Computed properties of In5AlAs2Sb4 (Pm)

The starting structure is that of InSb (F-43m), with 1/3 of the Sb replaced by As and 1/6 of the In replaced by Al in one ordered arrangement.

Structure relaxed by r2SCAN in our DFT code. Also run on that structure: the hybrid HSE06 (our DFT code). Relaxed separately: PBE (our DFT code) and the machine-learned potential PET-OMAD-S.

Computing times, on virtual CPUs of a shared Intel Xeon (Granite Rapids) server
Method | k-points | One run
r2SCAN (our DFT code) | 4×7×3 | 4.2 min on 4 CPUs
r2SCAN (VASP) | 4×7×3 | not given
PBE (our DFT code) | 4×7×3 | 4.9 min on 2 CPUs
r2SCAN+D3(BJ) (VASP) | 4×7×3 | not given
HSE06 (our DFT code) | 2×4×2 | 11 min on 2 CPUs
PET-OMAD-S | n/a | under 1 s on 1 CPU
One run is the wall time to compute the 12-atom cell from scratch, at fixed geometry with those k-points, plus any analysis of its bands, orbitals and charges, which differs between methods.

The crystal is monoclinic, Pm (No. 6), with a = 7.763 Å, b = 4.485 Å, c = 10.985 Å, β = 90.1°. Its sites are Al 1b (0.498, 1/2, 0.9947); As 1a (0.005, 0, 0.2583), 1b (0.165, 1/2, 0.5814); In 1a (0.003, 0, 0.0170), 1a (0.677, 0, 0.3233), 1b (0.845, 1/2, 0.6670), 1b (0.158, 1/2, 0.3385), 1a (0.320, 0, 0.6601); Sb 1b (0.496, 1/2, 0.2374), 1a (0.339, 0, 0.9183), 1a (0.666, 0, 0.5790), 1b (0.827, 1/2, 0.9249). Al has 4 Sb at 2.67 to 2.69 Å.

Method | Band gap (eV) | Formation energy (eV/atom) | Volume per atom (Å³) | Bulk modulus (GPa)
r2SCAN | 0.09 | −0.286 | 31.88 | n/a
HSE06 | 0.36 | n/a | n/a | n/a
PBE | 0.00 | −0.160 | 33.01 | n/a
PET-OMAD-S | n/a | −0.114 | 31.42 | 46

The r2SCAN gap is so narrow that the bands may be crossed or inverted.

At 0 K, PET-OMAD-S finds no imaginary vibration in a supercell of 24 atoms.